Relaxed structures: LaRu2Al2B

The amount of C in LaRu2Al2B was varied, by putting it in place of one B atom in cells of 48 and 24 atoms. In each cell the atoms and the lattice relaxed.

C substituting for B in LaRu2Al2B (P4/mmm), 12.5% C, relaxed in r2SCAN (VASP):
{"group": "I4/mmm", "cell": {"a": 11.891, "c": 11.358}, "sites": [["Al", "16n", 0, 0.2497, 0.3744], ["Al", "16n", 0, 0.2521, 0.1267], ["B", "2b", 0, 0, 0.5], ["B", "4c", 0, 0.5, 0], ["B", "8h", 0.2492, 0.2492, 0], ["C", "2a", 0, 0, 0], ["La", "4d", 0, 0.5, 0.25], ["La", "4e", 0, 0, 0.248], ["La", "8f", 0.25, 0.25, 0.25], ["Ru", "8h", 0.1217, 0.1217, 0], ["Ru", "8h", 0.1253, 0.1253, 0.5], ["Ru", "16l", 0.1251, 0.3744, 0]]}

C substituting for B in LaRu2Al2B (P4/mmm), 12.5% C, relaxed in PBE (Quantum ESPRESSO):
{"group": "I4/mmm", "cell": {"a": 11.92, "c": 11.376}, "sites": [["Al", "16n", 0, 0.2497, 0.3728], ["Al", "16n", 0, 0.252, 0.1283], ["B", "2b", 0, 0, 0.5], ["B", "4c", 0, 0.5, 0], ["B", "8h", 0.2492, 0.2492, 0], ["C", "2a", 0, 0, 0], ["La", "4d", 0, 0.5, 0.25], ["La", "4e", 0, 0, 0.2482], ["La", "8f", 0.25, 0.25, 0.25], ["Ru", "8h", 0.1216, 0.1216, 0], ["Ru", "8h", 0.1253, 0.1253, 0.5], ["Ru", "16l", 0.1251, 0.3744, 0]]}

C substituting for B in LaRu2Al2B (P4/mmm), 25% C, relaxed in r2SCAN (VASP):
{"group": "I4/mmm", "cell": {"a": 8.387, "c": 11.375}, "sites": [["Al", "16m", 0.2471, 0.2471, 0.3732], ["B", "2b", 0, 0, 0.5], ["B", "4c", 0, 0.5, 0], ["C", "2a", 0, 0, 0], ["La", "4d", 0, 0.5, 0.25], ["La", "4e", 0, 0, 0.2455], ["Ru", "8i", 0, 0.2438, 0], ["Ru", "8j", 0, 0.2516, 0.5]]}

C substituting for B in LaRu2Al2B (P4/mmm), 25% C, relaxed in PBE (Quantum ESPRESSO):
{"group": "I4/mmm", "cell": {"a": 8.407, "c": 11.394}, "sites": [["Al", "16m", 0.2472, 0.2472, 0.3716], ["B", "2b", 0, 0, 0.5], ["B", "4c", 0, 0.5, 0], ["C", "2a", 0, 0, 0], ["La", "4d", 0, 0.5, 0.25], ["La", "4e", 0, 0, 0.2455], ["Ru", "8i", 0, 0.2438, 0], ["Ru", "8j", 0, 0.2516, 0.5]]}

C substituting for B in LaRu2Al2B (P4/mmm), 25% C, relaxed in PBEsol (VASP):
{"group": "I4/mmm", "cell": {"a": 8.333, "c": 11.279}, "sites": [["Al", "16m", 0.2472, 0.2472, 0.3714], ["B", "2b", 0, 0, 0.5], ["B", "4c", 0, 0.5, 0], ["C", "2a", 0, 0, 0], ["La", "4d", 0, 0.5, 0.25], ["La", "4e", 0, 0, 0.2453], ["Ru", "8i", 0, 0.2438, 0], ["Ru", "8j", 0, 0.2515, 0.5]]}
